Relaxed structures: W2RuNi

In W2RuNi, every Ru atom was replaced by Cu, Mo or Ir. Each began in the structure of W2RuNi, and the atoms and the lattice relaxed within its symmetry.

W2RuNi (P4/mmm), relaxed in WC (GPAW):
{"group": "P4/mmm", "cell": {"a": 3.806, "c": 3.815}, "sites": [["Ni", "1a", 0, 0, 0], ["Ru", "1c", 0.5, 0.5, 0], ["W", "2e", 0, 0.5, 0.5]]}

W2RuNi (P4/mmm), relaxed in revTPSS (VASP):
{"group": "P4/mmm", "cell": {"a": 3.783, "c": 3.804}, "sites": [["Ni", "1a", 0, 0, 0], ["Ru", "1c", 0.5, 0.5, 0], ["W", "2e", 0, 0.5, 0.5]]}

W2RuNi (P4/mmm), relaxed in TM (VASP):
{"group": "P4/mmm", "cell": {"a": 3.814, "c": 3.824}, "sites": [["Ni", "1a", 0, 0, 0], ["Ru", "1c", 0.5, 0.5, 0], ["W", "2e", 0, 0.5, 0.5]]}

W2CuNi (P4/mmm), relaxed in PBEsol (our DFT code):
{"group": "P4/mmm", "cell": {"a": 3.721, "c": 3.827}, "sites": [["Cu", "1c", 0.5, 0.5, 0], ["Ni", "1a", 0, 0, 0], ["W", "2e", 0, 0.5, 0.5]]}

W2CuNi (P4/mmm), relaxed in WC (GPAW):
{"group": "P4/mmm", "cell": {"a": 3.739, "c": 3.821}, "sites": [["Cu", "1c", 0.5, 0.5, 0], ["Ni", "1a", 0, 0, 0], ["W", "2e", 0, 0.5, 0.5]]}

W2CuNi (P4/mmm), relaxed in revTPSS (VASP):
{"group": "P4/mmm", "cell": {"a": 3.677, "c": 3.883}, "sites": [["Cu", "1c", 0.5, 0.5, 0], ["Ni", "1a", 0, 0, 0], ["W", "2e", 0, 0.5, 0.5]]}

W2CuNi (P4/mmm), relaxed in TM (VASP):
{"group": "P4/mmm", "cell": {"a": 3.776, "c": 3.746}, "sites": [["Cu", "1c", 0.5, 0.5, 0], ["Ni", "1a", 0, 0, 0], ["W", "2e", 0, 0.5, 0.5]]}

W2CuNi (P4/mmm), relaxed in HSE06 (our DFT code):
{"group": "P4/mmm", "cell": {"a": 3.776, "c": 3.753}, "sites": [["Cu", "1c", 0.5, 0.5, 0], ["Ni", "1a", 0, 0, 0], ["W", "2e", 0, 0.5, 0.5]]}

W2CuNi (P4/mmm), relaxed in LDA (SIESTA):
{"group": "P4/mmm", "cell": {"a": 3.699, "c": 3.788}, "sites": [["Cu", "1c", 0.5, 0.5, 0], ["Ni", "1a", 0, 0, 0], ["W", "2e", 0, 0.5, 0.5]]}

W2MoNi (P4/mmm), relaxed in PBEsol (our DFT code):
{"group": "P4/mmm", "cell": {"a": 3.876, "c": 3.799}, "sites": [["Mo", "1c", 0.5, 0.5, 0], ["Ni", "1a", 0, 0, 0], ["W", "2e", 0, 0.5, 0.5]]}

W2MoNi (P4/mmm), relaxed in WC (GPAW):
{"group": "P4/mmm", "cell": {"a": 3.886, "c": 3.802}, "sites": [["Mo", "1c", 0.5, 0.5, 0], ["Ni", "1a", 0, 0, 0], ["W", "2e", 0, 0.5, 0.5]]}

W2MoNi (P4/mmm), relaxed in revTPSS (VASP):
{"group": "P4/mmm", "cell": {"a": 3.858, "c": 3.822}, "sites": [["Mo", "1c", 0.5, 0.5, 0], ["Ni", "1a", 0, 0, 0], ["W", "2e", 0, 0.5, 0.5]]}

W2MoNi (P4/mmm), relaxed in TM (VASP):
{"group": "P4/mmm", "cell": {"a": 3.896, "c": 3.81}, "sites": [["Mo", "1c", 0.5, 0.5, 0], ["Ni", "1a", 0, 0, 0], ["W", "2e", 0, 0.5, 0.5]]}

W2MoNi (P4/mmm), relaxed in HSE06 (our DFT code):
{"group": "P4/mmm", "cell": {"a": 3.925, "c": 3.723}, "sites": [["Mo", "1c", 0.5, 0.5, 0], ["Ni", "1a", 0, 0, 0], ["W", "2e", 0, 0.5, 0.5]]}

W2MoNi (P4/mmm), relaxed in LDA (SIESTA):
{"group": "P4/mmm", "cell": {"a": 3.857, "c": 3.777}, "sites": [["Mo", "1c", 0.5, 0.5, 0], ["Ni", "1a", 0, 0, 0], ["W", "2e", 0, 0.5, 0.5]]}

W2IrNi (P4/mmm), relaxed in PBEsol (our DFT code):
{"group": "P4/mmm", "cell": {"a": 3.779, "c": 3.889}, "sites": [["Ir", "1c", 0.5, 0.5, 0], ["Ni", "1a", 0, 0, 0], ["W", "2e", 0, 0.5, 0.5]]}

W2IrNi (P4/mmm), relaxed in WC (GPAW):
{"group": "P4/mmm", "cell": {"a": 3.788, "c": 3.897}, "sites": [["Ir", "1c", 0.5, 0.5, 0], ["Ni", "1a", 0, 0, 0], ["W", "2e", 0, 0.5, 0.5]]}

W2IrNi (P4/mmm), relaxed in revTPSS (VASP):
{"group": "P4/mmm", "cell": {"a": 3.763, "c": 3.891}, "sites": [["Ir", "1c", 0.5, 0.5, 0], ["Ni", "1a", 0, 0, 0], ["W", "2e", 0, 0.5, 0.5]]}

W2IrNi (P4/mmm), relaxed in TM (VASP):
{"group": "P4/mmm", "cell": {"a": 3.791, "c": 3.902}, "sites": [["Ir", "1c", 0.5, 0.5, 0], ["Ni", "1a", 0, 0, 0], ["W", "2e", 0, 0.5, 0.5]]}

W2IrNi (P4/mmm), relaxed in HSE06 (our DFT code):
{"group": "P4/mmm", "cell": {"a": 3.769, "c": 3.921}, "sites": [["Ir", "1c", 0.5, 0.5, 0], ["Ni", "1a", 0, 0, 0], ["W", "2e", 0, 0.5, 0.5]]}

W2IrNi (P4/mmm), relaxed in LDA (SIESTA):
{"group": "P4/mmm", "cell": {"a": 3.758, "c": 3.863}, "sites": [["Ir", "1c", 0.5, 0.5, 0], ["Ni", "1a", 0, 0, 0], ["W", "2e", 0, 0.5, 0.5]]}
